RuW3O8 (Immm)

This crystal was derived from RuO2 (P42/mnm) by replacing 75% of the Ru by W in an ordered pattern.

How was it computed?
We optimised the atoms and lattice with plane-wave r2SCAN, keeping the symmetry. For comparison we relaxed it with the hybrid HSE06, PBEsol and the machine-learned potential PET-OMAD-S.

Computing times, on virtual CPUs of a shared AMD EPYC server
Method | k-points | One run
r2SCAN | 7×7×7 | 82 s on 1 CPU
PBEsol | 7×7×7 | 51 s on 1 CPU
r2SCAN+D3(BJ) | 7×7×7 | 44 s on 1 CPU
HSE06 | 7×7×7 | 2.5 min on 8 CPUs
HISS | 7×7×7 | 71 s on 8 CPUs
PET-OMAD-S | n/a | under 1 s on 1 CPU
PBEsol+DMFT (w2dynamics) | 8×8×8 | not given
One run is the wall time to compute the 12-atom cell from scratch, at fixed geometry with those k-points, plus any analysis of its bands, orbitals and charges, which differs between methods. DMFT's k-points and times are for primitive cells, which can have fewer atoms, and one run covers its bands and all the iterations of its loop.

The cell's proportions changed by 22% as it relaxed. HSE06 tends to make a metal's bands too wide and its moments too large, so a GGA is often nearer to measurement. The density of states is a broadened average over interpolated bands, and can be 20% or more from the value at the Fermi level itself.

Where are the atoms?
data_RuW3O8
_symmetry_space_group_name_H-M 'Immm'
_symmetry_Int_Tables_number 71
_cell_length_a 5.589
_cell_length_b 6.855
_cell_length_c 6.894
_cell_angle_alpha 90
_cell_angle_beta 90
_cell_angle_gamma 90
loop_
_atom_site_label
_atom_site_fract_x
_atom_site_fract_y
_atom_site_fract_z
O1 0.265 0.2866 0
O2 0 0 0.2053
O3 0.5 0 0.2187
W1 0.275 0 0
W2 0 0 0.5
Ru1 0 0.5 0

What does the calculation predict?
Property | r2SCAN | HSE06 | PBEsol | PET-OMAD-S
Formation energy (eV/atom) | −1.890 | −1.695 | −1.806 | n/a
Volume per atom (Å³) | 11.01 | 10.94 | 10.88 | 10.92
Bulk modulus (GPa) | n/a | n/a | 285 | 268
Density of states within 0.4 eV of E_F (states/eV per atom) | 0.41 | 0.31 | 0.41 | n/a
Shear modulus (GPa) | n/a | n/a | 122 | 103
Debye temperature from elasticity (K) | n/a | n/a | 527 | 486

It has no band gap in r2SCAN, and the states at the Fermi level are mainly W d. It has none in HSE06 either. Dynamical mean-field theory (PBEsol+DMFT in w2dynamics; U = 4.8 eV and J = 0.62 eV on Ru d; a static U of 8 eV on O p) describes the paramagnet at 600 K. Such results depend on U and J, and some true Mott insulators stay metals. The paramagnet is a Fermi liquid. It has a mass enhancement of 1.0 and no large unscreened d moment.

What is known of its stability?
At 0 K, r2SCAN finds it unstable, with imaginary vibration at the zone centre (down to 98i cm⁻¹).